Relaxed structures: Pd2GeSi

Biaxial strain was applied to Pd2GeSi in the (001) plane. Positive strain is tensile. Indices refer to the conventional cell of the ordered crystal (P21/m). The atoms and the rest of the lattice relaxed, so that the only stress is the imposed one.

Pd2GeSi (P21/m), -1.2% biaxial strain in the (001) plane, relaxed in PBEsol (VASP):
{"group": "P2_1/m", "cell": {"a": 5.599, "b": 3.432, "c": 6.258, "beta": 90.03}, "sites": [["Ge", "2e", 0.1804, 0.25, 0.4245], ["Pd", "2e", 0.0093, 0.25, 0.8203], ["Pd", "2e", 0.4987, 0.75, 0.2993], ["Si", "2e", 0.3194, 0.75, 0.9294]]}

Pd2GeSi (P21/m), +1.2% biaxial strain in the (001) plane, relaxed in PBEsol (VASP):
{"group": "P2_1/m", "cell": {"a": 5.734, "b": 3.515, "c": 6.098, "beta": 90.2}, "sites": [["Ge", "2e", 0.1826, 0.75, 0.5809], ["Pd", "2e", 0.009, 0.75, 0.181], ["Pd", "2e", 0.4998, 0.25, 0.701], ["Si", "2e", 0.3169, 0.25, 0.075]]}

Pd2GeSi (P21/m), +2.4% biaxial strain in the (001) plane, relaxed in PBEsol (VASP):
{"group": "P2_1/m", "cell": {"a": 5.803, "b": 3.557, "c": 6.024, "beta": 90.31}, "sites": [["Ge", "2e", 0.1837, 0.75, 0.5837], ["Pd", "2e", 0.0087, 0.75, 0.1815], ["Pd", "2e", 0.4995, 0.75, 0.2988], ["Si", "2e", 0.3156, 0.25, 0.0772]]}

Pd2GeSi (P21/m), +2.4% biaxial strain in the (001) plane, other dimensions held, relaxed in PBEsol (VASP):
{"group": "P2_1/m", "cell": {"a": 5.802, "b": 3.557, "c": 6.175, "beta": 90.09}, "sites": [["Ge", "2e", 0.1848, 0.75, 0.5811], ["Pd", "2e", 0.0067, 0.75, 0.1816], ["Pd", "2e", 0.4977, 0.75, 0.296], ["Si", "2e", 0.3142, 0.25, 0.0751]]}
